Relaxed structures: MgZn4S5

Films of MgZn4S5 with (11-20) faces were cut to different thicknesses. Each has the bulk's composition, and bare surfaces. Indices refer to the conventional cell of the ordered crystal (R3m). The in-plane lattice was held at the bulk's, and all atoms relaxed.

The (11-20) surface of MgZn4S5 (R3m), 3.9 Å film, relaxed in PBE (Quantum ESPRESSO):
20
Lattice="16.0466 0.0007 0 -0.9371 6.6498 0 0 0 14.9407" pbc="T T F"
S 1.697 3.674 6.246
S 8.718 0.136 6.426
S 5.292 1.744 6.396
S 11.547 2.723 6.358
S 14.336 5.323 6.441
Zn 9.47 2.177 7.108
Zn -0.416 3.55 7.068
Zn 6.59 0.055 7.217
Mg 3.036 1.958 7.181
Zn 12.282 4.709 7.204
Zn 12.75 1.385 7.737
Zn 6.121 3.38 7.724
Mg 2.567 5.283 7.76
Zn 9.001 5.502 7.833
Zn 0.052 0.225 7.873
S 14.805 1.998 8.499
S 8.249 3.461 8.515
S 4.824 5.069 8.545
S 11.078 6.047 8.582
S 2.165 0.349 8.695

The (11-20) surface of MgZn4S5 (R3m), 5.8 Å film, relaxed in PBE (Quantum ESPRESSO):
30
Lattice="16.0466 0.0007 0 -0.9371 6.6498 0 0 0 16.8814" pbc="T T F"
S 1.797 3.765 6.31
S 8.817 0.003 6.424
S 5.385 1.948 6.394
S 11.657 2.631 6.394
S 14.363 5.48 6.424
Mg 3.02 1.764 6.704
Zn 6.603 0.114 6.899
Zn 9.501 2.126 6.883
Zn -0.39 3.65 6.858
Zn 12.268 4.748 6.91
S 2.167 0.319 8.441
Zn 12.499 1.778 8.441
S 14.863 2.109 8.441
Zn 5.931 3.001 8.441
S 8.306 3.387 8.441
Mg 2.431 4.84 8.441
S 4.891 5.176 8.441
Zn 8.705 5.737 8.441
S 11.089 6.059 8.441
Zn 14.902 6.582 8.441
Zn 6.603 0.114 9.982
Zn 9.501 2.126 9.998
Zn -0.39 3.65 10.024
Zn 12.268 4.748 9.971
Mg 3.02 1.764 10.177
S 8.817 0.003 10.458
S 5.385 1.948 10.487
S 11.657 2.631 10.487
S 14.363 5.48 10.457
S 1.797 3.765 10.572

The (11-20) surface of MgZn4S5 (R3m), 7.8 Å film, relaxed in PBE (Quantum ESPRESSO):
40
Lattice="16.0466 0.0007 0 -0.9371 6.6498 0 0 0 18.8221" pbc="T T F"
S 1.786 3.733 6.227
S 8.817 0.055 6.428
S 5.408 1.932 6.361
S 11.645 2.674 6.367
S 14.38 5.438 6.439
Mg 3.055 1.797 6.771
Zn -0.367 3.621 6.909
Zn 6.625 0.135 7.01
Zn 9.52 2.155 6.964
Zn 12.298 4.743 7.024
Zn 12.528 1.745 8.313
Zn 5.972 3.07 8.308
Mg 2.446 4.861 8.278
Zn 8.765 5.741 8.344
S 14.873 2.088 8.45
Zn 14.977 6.606 8.355
S 2.215 0.336 8.48
S 8.321 3.417 8.475
S 4.891 5.192 8.49
S 11.12 6.062 8.506
S 8.789 0.092 10.348
S 5.36 1.867 10.332
S 11.588 2.737 10.316
S 1.747 3.661 10.342
S 14.404 5.413 10.373
Mg 2.914 1.536 10.545
Zn 9.233 2.416 10.478
Zn 15.446 3.281 10.467
Zn 12.059 5.07 10.51
Zn 5.504 6.394 10.514
Zn 12.767 1.418 11.798
Zn 6.157 3.46 11.812
Zn 0.101 0.296 11.913
Zn 9.051 5.48 11.858
Mg 2.586 5.122 12.051
S 14.848 2.113 12.383
S 8.349 3.38 12.394
S 4.94 5.257 12.461
S 11.176 5.998 12.455
S 2.255 0.408 12.595
